Magnetic moments of Pr2Ni7P4 (Pmn21)

The starting structure is Materials Project mp-505805.

VASP relaxed the atoms and the lattice in PBE, with PBE PAW potentials (P, Ni_pv, Pr_3), a 520 eV cutoff, Gaussian smearing of 0.1 eV and 7×3×3 k-points along the computed cell's own vectors. The spins are collinear and spin–orbit coupling is left out, so no moment has an orbital part. An atom's moment is the part within a sphere round it, so the atoms' moments needn't add up to the cell's.

Computing times, on virtual CPUs of a shared server
Method | k-points | Work | Runs | Total CPU time
PBE (VASP) | 7×3×3 | 1 cell of 26 atoms, relaxed | 4 | 8.2 h
A total includes any relaxation, mostly from another method's geometry, and further runs for band edges, spin states, other properties or references, whose cells and meshes can differ.

The 4f electrons of Pr are frozen in the core, as in Pr³⁺, so no computed moment includes theirs. By Hund's rules the free ion has 3.2 μB, from spin and orbit together, and a crystal's field can lower that. The PBE formation energy is against the pure elements, each relaxed by the same method, and has no fitted corrections. In a test on known compounds, such values lay typically 0.05 eV per atom from measured enthalpies, and over 0.18 in one case of ten. It doesn't show whether the crystal is stable against other compounds.

Net spin moment of the 26-atom cell, without the 4f electrons of Pr: PBE gives 0.00 μB
Formation energy: PBE gives −0.841 eV/atom
Volume: PBE gives 14.07 Å³ per atom

In PBE the state given has no atom with a moment of 0.1 μB or more, and no gap or one of under 0.1 eV. Its spins started with sizes of 1.5 μB on Ni. The crystal was first relaxed from a start with parallel spins, and two other patterns of signs were then tried at that geometry. Both ended with much the same moments as the first. An order that wasn't tried may lie lower. The relaxation kept the symmetry of the atoms and their starting spins. Any distortions of under 0.02 Å were then averaged out.

The crystal is orthorhombic, Pmn21 (No. 31), with a = 3.768 Å, b = 9.259 Å, c = 10.482 Å. These and the sites are of the conventional cell, and the computed one has 26 atoms.

Element | Site | Position | Spin moment in PBE, without the 4f electrons of Pr (μB)
P | 2a | 0, 0.5236, 0.7176 | 0.00
P | 2a | 0, 0.8158, 0.2882 | 0.00
P | 2a | 0, 0.1577, 0.0896 | 0.00
P | 2a | 0, 0.1837, 0.4730 | 0.00
Ni | 2a | 0, 0.5829, 0.3037 | 0.00
Ni | 2a | 0, 0.3184, 0.2601 | 0.00
Ni | 2a | 0, 0.2535, 0.9029 | 0.00
Ni | 2a | 0, 0.9042, 0.0860 | 0.00
Ni | 2a | 0, 0.9377, 0.4797 | 0.00
Ni | 2a | 0, 0.2745, 0.6723 | 0.00
Ni | 2a | 0, 0.6945, 0.5746 | 0.00
Pr | 2a | 0, 0.5639, 0 | 0.00
Pr | 2a | 0, 0.9393, 0.7835 | 0.00

The measured lattice constant a is 3.7727 Å (Crystallography Open Database entry 1525599, 2001), while PBE gives 3.768 Å. The measured lattice constant b is 9.2389 Å (Crystallography Open Database entry 1525599, 2001), while PBE gives 9.259 Å. The measured lattice constant c is 10.4335 Å (Crystallography Open Database entry 1525599, 2001), while PBE gives 10.482 Å.